Computed properties of Ga5P3AsSb (R3m)

This crystal was built from In5P3AsSb (R3m; itself made from InP by substitution) by replacing In by Ga.

The geometry is from r2SCAN (our DFT code, 500 eV cutoff) under symmetry constraints. Single-point runs followed with G0W0@r2SCAN (VASP).

Computing times, on virtual CPUs of a shared AMD EPYC server
Method | k-points | One run
r2SCAN (our DFT code) | 7×7×7 | 2.1 min on 1 CPU
r2SCAN+D4 (our DFT code) | 7×7×7 | 59 s on 1 CPU
MS1 (VASP) | 7×7×7 | not given
HSE06 (our DFT code) | 4×4×4 | 79 s on 2 CPUs
r2SCAN0 (our DFT code) | 4×4×4 | 2.2 min on 2 CPUs
G0W0@r2SCAN (VASP) | 3×3×3 | not given
One run is the wall time to compute the 10-atom cell from scratch, at fixed geometry with those k-points, plus any analysis of its bands, orbitals and charges, which differs between methods.

The G0W0@r2SCAN gap is rough, as its basis and k-mesh aren't fully converged. Spin-orbit coupling is left out of the properties listed below, though the crystal holds Sb. The formation energy's elemental references include orthorhombic P. For the thermal conductivity, force constants were fitted to randomly displaced supercells, with k-meshes of their own, for the phonons' Boltzmann equation with three-phonon, four-phonon and isotope scattering. The crystal is perfect, ordered and at its 0 K volume, and conduction and scattering by electrons are left out. With r2SCAN or PBEsol, half of about 90 measured crystals came within a fifth and nine in ten within a factor of 2, not counting the softest and most anharmonic, for which no value is given. Where a gap was too narrow for Born charges, long-range dipole forces are left out, which in tests changed a value by up to about 10%. A random alloy can conduct several times less than an ordered one, and tens of times less if its masses differ widely. A learned potential lacks long-range dipole forces, and is typically 10 to 25% from DFT.

The crystal is trigonal (R3m). Its primitive cell in extended XYZ format, in Å:
10
Lattice="1.9906 3.4479 0 -1.9906 3.4479 0 0 -2.2986 16.2866" pbc="T T T"
P 0 4.597 13.737
P 0 2.299 10.628
P 0 0 7.52
As 0 2.299 0.643
Ga 0 4.597 16.1
Ga 0 2.299 12.995
Ga 0 0 9.888
Ga 0 4.597 6.778
Ga 0 2.299 3.076
Sb 0 4.597 4.139

At 0 K, r2SCAN finds no imaginary vibration at the zone centre.

Property | r2SCAN | G0W0@r2SCAN
Band gap (eV) | 0.17 | 0.82
Formation energy (eV/atom) | −0.398 | n/a
Volume per atom (Å³) | 22.36 | n/a
Mean lattice thermal conductivity at 300 K (W/(m K)) | 22.5 | n/a

The r2SCAN gap is so narrow that the bands may be crossed or inverted. r2SCAN0 typically makes a semiconductor's gap 0.7 eV too wide. The hybrid r2SCAN0 in our DFT code disagrees on the band gap, giving 1.41 eV. The tight-binding model GFN1-xTB disagrees on the volume per atom, giving 23.98 Å³.